Relaxed structures: GeAsSe

Sheets with different numbers of (001) layers were taken from layered GeAsSe, stacked as in the bulk. Each sheet stands free in vacuum, and its atoms and in-plane lattice relaxed.

GeAsSe (Pnna), relaxed in PBE+D3(BJ) (GPAW):
{"group": "Pnna", "cell": {"a": 5.113, "b": 10.192, "c": 11.48}, "sites": [["As", "8e", 0.0781, 0.0863, 0.3767], ["Ge", "4c", 0.25, 0, 0.764], ["Ge", "4d", 0.2053, 0.75, 0.25], ["Se", "8e", 0.0769, 0.1579, 0.8958]]}

GeAsSe (Pnna), relaxed in LDA (CP2K):
{"group": "Pnna", "cell": {"a": 5.046, "b": 10.06, "c": 11.292}, "sites": [["As", "8e", 0.0766, 0.0869, 0.3768], ["Ge", "4c", 0.25, 0, 0.7643], ["Ge", "4d", 0.2054, 0.75, 0.25], ["Se", "8e", 0.0776, 0.1584, 0.8962]]}

A sheet of GeAsSe (Pnna), 1 layer, relaxed in PBE+D3(BJ) (GPAW):
12
Lattice="5.0373 0 0 0 10.2468 0 0 0 16.347" pbc="T T F"
Se 0.358 1.635 6.455
Se 2.161 8.612 6.455
As 2.891 4.253 6.76
As 4.665 5.994 6.76
Ge 1.259 0 7.926
Ge 3.999 2.562 8.173
Ge 3.557 7.685 8.173
Ge 1.259 5.123 8.421
As 2.891 0.871 9.587
As 4.665 9.376 9.587
Se 0.358 3.489 9.892
Se 2.161 6.758 9.892

A sheet of GeAsSe (Pnna), 1 layer, relaxed in LDA (CP2K):
12
Lattice="4.9548 0 0 0 10.0611 0 0 0 16.347" pbc="T T F"
Se 0.355 1.613 6.486
Se 2.123 8.448 6.486
As 2.832 4.168 6.784
As 4.6 5.893 6.784
Ge 1.239 0 7.928
Ge 3.927 2.515 8.173
Ge 3.505 7.546 8.173
Ge 1.239 5.031 8.419
As 2.832 0.863 9.563
As 4.6 9.198 9.563
Se 0.355 3.417 9.861
Se 2.123 6.644 9.861

A sheet of GeAsSe (Pnna), 2 layers, relaxed in PBE+D3(BJ) (GPAW):
24
Lattice="5.0752 0.0138 0 0.0275 10.2026 0 0 0 22.0861" pbc="T T F"
Se 0.364 1.61 6.432
Se 2.201 8.6 6.432
As 2.934 4.241 6.694
As 4.706 5.983 6.694
Ge 1.269 0.003 7.933
Ge 4.035 2.566 8.132
Ge 3.605 7.657 8.132
Ge 1.283 5.105 8.338
As 2.924 0.887 9.571
As 4.717 9.336 9.571
Se 0.39 3.477 9.824
Se 2.175 6.733 9.824
Se 2.928 3.483 12.262
Se 4.712 6.74 12.262
As 0.386 0.88 12.515
As 2.179 9.329 12.515
Ge 3.82 5.112 13.748
Ge 1.498 2.559 13.954
Ge 1.068 7.65 13.954
Ge 3.806 0.01 14.153
As 0.396 4.234 15.392
As 2.169 5.976 15.392
Se 2.902 1.617 15.654
Se 4.739 8.607 15.654

A sheet of GeAsSe (Pnna), 2 layers, relaxed in LDA (CP2K):
24
Lattice="5.0052 0.0143 0 0.0285 10.0432 0 0 0 22.0861" pbc="T T F"
Se 0.363 1.59 6.528
Se 2.168 8.46 6.528
As 2.886 4.167 6.786
As 4.651 5.898 6.786
Ge 1.251 0.004 8.001
Ge 3.977 2.527 8.198
Ge 3.56 7.537 8.198
Ge 1.266 5.025 8.401
As 2.875 0.881 9.613
As 4.662 9.184 9.613
Se 0.394 3.413 9.863
Se 2.137 6.637 9.863
Se 2.896 3.42 12.223
Se 4.64 6.645 12.223
As 0.372 0.874 12.473
As 2.159 9.177 12.473
Ge 3.768 5.032 13.685
Ge 1.474 2.52 13.889
Ge 1.057 7.53 13.889
Ge 3.754 0.011 14.085
As 0.383 4.16 15.3
As 2.148 5.89 15.3
Se 2.865 1.597 15.558
Se 4.671 8.467 15.558

A sheet of GeAsSe (Pnna), 3 layers, relaxed in PBE+D3(BJ) (GPAW):
36
Lattice="5.0849 0 0 0 10.1964 0 0 0 27.8253" pbc="T T F"
Se 0.363 1.607 6.404
Se 2.18 8.589 6.404
As 2.928 4.226 6.666
As 4.7 5.97 6.666
Ge 1.271 0 7.905
Ge 4.038 2.552 8.101
Ge 3.59 7.644 8.101
Ge 1.271 5.098 8.305
As 2.93 0.876 9.543
As 4.698 9.321 9.543
Se 0.383 3.473 9.794
Se 2.159 6.724 9.794
Se 2.927 3.488 12.232
Se 4.701 6.709 12.232
As 0.392 0.879 12.457
As 2.151 9.317 12.457
Ge 3.814 5.098 13.741
Ge 1.494 2.549 13.913
Ge 1.049 7.647 13.913
Ge 3.814 0 14.084
As 0.392 4.219 15.368
As 2.151 5.977 15.368
Se 2.927 1.61 15.593
Se 4.701 8.586 15.593
Se 0.383 1.626 18.031
Se 2.159 8.571 18.031
As 2.93 4.223 18.283
As 4.698 5.974 18.283
Ge 1.271 0 19.521
Ge 4.038 2.546 19.724
Ge 3.59 7.65 19.724
Ge 1.271 5.098 19.92
As 2.928 0.872 21.159
As 4.7 9.324 21.159
Se 0.363 3.491 21.421
Se 2.18 6.706 21.421

A sheet of GeAsSe (Pnna), 3 layers, relaxed in LDA (CP2K):
36
Lattice="5.0179 0 0 0 10.0472 0 0 0 27.8253" pbc="T T F"
Se 0.364 1.591 6.567
Se 2.145 8.456 6.567
As 2.882 4.157 6.823
As 4.645 5.89 6.823
Ge 1.254 0 8.038
Ge 3.983 2.516 8.232
Ge 3.544 7.532 8.232
Ge 1.254 5.024 8.432
As 2.884 0.869 9.649
As 4.643 9.178 9.649
Se 0.386 3.414 9.898
Se 2.123 6.633 9.898
Se 2.895 3.43 12.257
Se 4.632 6.618 12.257
As 0.379 0.873 12.48
As 2.13 9.174 12.48
Ge 3.763 5.024 13.744
Ge 1.473 2.512 13.913
Ge 1.036 7.535 13.913
Ge 3.763 0 14.082
As 0.379 4.15 15.346
As 2.13 5.897 15.346
Se 2.895 1.594 15.568
Se 4.632 8.453 15.568
Se 0.386 1.61 17.927
Se 2.123 8.437 17.927
As 2.884 4.154 18.177
As 4.643 5.893 18.177
Ge 1.254 0 19.393
Ge 3.983 2.508 19.594
Ge 3.544 7.539 19.594
Ge 1.254 5.024 19.787
As 2.882 0.867 21.002
As 4.645 9.18 21.002
Se 0.364 3.433 21.258
Se 2.145 6.614 21.258
